Relaxed structures: Rh3Pt

The crystal structure of Rh3Pt was changed from I4/mmm to Cmmm or Pm-3m. The composition was held, and the atoms and the lattice relaxed within each structure's symmetry.

Rh3Pt (I4/mmm), relaxed in WC (Quantum ESPRESSO):
{"group": "I4/mmm", "cell": {"a": 3.824, "c": 7.657}, "sites": [["Pt", "2b", 0, 0, 0.5], ["Rh", "2a", 0, 0, 0], ["Rh", "4d", 0, 0.5, 0.25]]}

Rh3Pt (I4/mmm), relaxed in TM (VASP):
{"group": "I4/mmm", "cell": {"a": 3.828, "c": 7.667}, "sites": [["Pt", "2b", 0, 0, 0.5], ["Rh", "2a", 0, 0, 0], ["Rh", "4d", 0, 0.5, 0.25]]}

Rh3Pt (I4/mmm), relaxed in SCAN (VASP):
{"group": "I4/mmm", "cell": {"a": 3.808, "c": 7.619}, "sites": [["Pt", "2b", 0, 0, 0.5], ["Rh", "2a", 0, 0, 0], ["Rh", "4d", 0, 0.5, 0.25]]}

Rh3Pt (I4/mmm), relaxed in rev-vdW-DF2 (CP2K):
{"group": "I4/mmm", "cell": {"a": 3.856, "c": 7.72}, "sites": [["Pt", "2b", 0, 0, 0.5], ["Rh", "2a", 0, 0, 0], ["Rh", "4d", 0, 0.5, 0.25]]}

Rh3Pt (Cmmm), relaxed in rev-vdW-DF2 (CP2K):
{"group": "Cmmm", "cell": {"a": 5.455, "b": 7.713, "c": 2.729}, "sites": [["Pt", "2b", 0, 0.5, 0], ["Rh", "2a", 0, 0, 0], ["Rh", "4f", 0.25, 0.25, 0.5]]}

Rh3Pt (Pm-3m), relaxed in WC (Quantum ESPRESSO):
{"group": "Pm-3m", "cell": {"a": 3.825}, "sites": [["Pt", "1a", 0, 0, 0], ["Rh", "3c", 0, 0.5, 0.5]]}

Rh3Pt (Pm-3m), relaxed in TM (VASP):
{"group": "Pm-3m", "cell": {"a": 3.83}, "sites": [["Pt", "1a", 0, 0, 0], ["Rh", "3c", 0, 0.5, 0.5]]}

Rh3Pt (Pm-3m), relaxed in SCAN (VASP):
{"group": "Pm-3m", "cell": {"a": 3.807}, "sites": [["Pt", "1a", 0, 0, 0], ["Rh", "3c", 0, 0.5, 0.5]]}
